Relaxed structures: Ag3AuSe2

In Ag3AuSe2, a fraction x of the Se atoms was replaced by Te. Every composition used one cell of 12 atoms with 4 of these sites, and the atoms and the lattice relaxed.

Ag3AuSe2 (R32), relaxed in LDA (SIESTA):
{"group": "R32", "cell": {"a": 7.158, "c": 8.47}, "sites": [["Ag", "9d", 0, 0.6966, 0], ["Au", "3b", 0, 0, 0.5], ["Se", "6c", 0, 0, 0.2015]]}

Ag6Au2TeSe3 (R3), relaxed in PBEsol (our DFT code):
{"group": "R3", "cell": {"a": 7.353, "c": 16.946}, "sites": [["Ag", "9b", 0.001, 0.3139, 0], ["Ag", "9b", 0.0354, 0.3609, 0.1656], ["Au", "3a", 0, 0, 0.2511], ["Au", "3a", 0, 0, 0.7472], ["Se", "3a", 0, 0, 0.1045], ["Se", "3a", 0, 0, 0.3987], ["Se", "3a", 0, 0, 0.6004], ["Te", "3a", 0, 0, 0.9014]]}

Ag6Au2TeSe3 (R3), relaxed in HSE06 (VASP):
{"group": "R3", "cell": {"a": 7.503, "c": 17.288}, "sites": [["Ag", "9b", 0.0013, 0.3069, 0.9998], ["Ag", "9b", 0.0432, 0.3671, 0.1657], ["Au", "3a", 0, 0, 0.2513], ["Au", "3a", 0, 0, 0.7471], ["Se", "3a", 0, 0, 0.1086], ["Se", "3a", 0, 0, 0.3947], ["Se", "3a", 0, 0, 0.6044], ["Te", "3a", 0, 0, 0.8975]]}

Ag3AuTeSe (R3), relaxed in r2SCAN (our DFT code):
{"group": "R3", "cell": {"a": 7.579, "c": 8.699}, "sites": [["Ag", "9b", 0.0203, 0.6732, 0.673], ["Au", "3a", 0, 0, 0.4998], ["Se", "3a", 0, 0, 0.785], ["Te", "3a", 0, 0, 0.1964]]}

Ag3AuTeSe (R3), relaxed in PBEsol (our DFT code):
{"group": "R3", "cell": {"a": 7.45, "c": 8.554}, "sites": [["Ag", "9b", 0.019, 0.6729, 0.6716], ["Au", "3a", 0, 0, 0.5009], ["Se", "3a", 0, 0, 0.7916], ["Te", "3a", 0, 0, 0.1926]]}

Ag3AuTeSe (R3), relaxed in LDA (SIESTA):
{"group": "R3", "cell": {"a": 7.339, "c": 8.605}, "sites": [["Ag", "9b", 0.0201, 0.6735, 0.6693], ["Au", "3a", 0, 0, 0.5023], ["Se", "3a", 0, 0, 0.7974], ["Te", "3a", 0, 0, 0.1924]]}

Ag6Au2Te3Se (R3), relaxed in PBEsol (our DFT code):
{"group": "R3", "cell": {"a": 7.513, "c": 17.289}, "sites": [["Ag", "9b", 0.0009, 0.3149, 0.9994], ["Ag", "9b", 0.0139, 0.3406, 0.1647], ["Au", "3a", 0, 0, 0.248], ["Au", "3a", 0, 0, 0.7517], ["Se", "3a", 0, 0, 0.1035], ["Te", "3a", 0, 0, 0.4006], ["Te", "3a", 0, 0, 0.5997], ["Te", "3a", 0, 0, 0.9043]]}

Ag6Au2Te3Se (R3), relaxed in HSE06 (VASP):
{"group": "R3", "cell": {"a": 7.673, "c": 17.648}, "sites": [["Ag", "9b", 0.0015, 0.3078, 0.9989], ["Ag", "9b", 0.0227, 0.3476, 0.1647], ["Au", "3a", 0, 0, 0.2483], ["Au", "3a", 0, 0, 0.7518], ["Se", "3a", 0, 0, 0.1079], ["Te", "3a", 0, 0, 0.3972], ["Te", "3a", 0, 0, 0.6036], ["Te", "3a", 0, 0, 0.9004]]}

Ag3AuTe2 (R32), relaxed in r2SCAN (our DFT code):
{"group": "R32", "cell": {"a": 7.72, "c": 8.885}, "sites": [["Ag", "9d", 0, 0.6804, 0], ["Au", "3b", 0, 0, 0.5], ["Te", "6c", 0, 0, 0.2028]]}

Ag3AuTe2 (R32), relaxed in PBEsol (our DFT code):
{"group": "R32", "cell": {"a": 7.58, "c": 8.736}, "sites": [["Ag", "9d", 0, 0.6789, 0], ["Au", "3b", 0, 0, 0.5], ["Te", "6c", 0, 0, 0.1977]]}

Ag3AuTe2 (R32), relaxed in HSE06 (VASP):
{"group": "R32", "cell": {"a": 7.747, "c": 8.911}, "sites": [["Ag", "9d", 0, 0.6867, 0], ["Au", "3b", 0, 0, 0.5], ["Te", "6c", 0, 0, 0.2052]]}
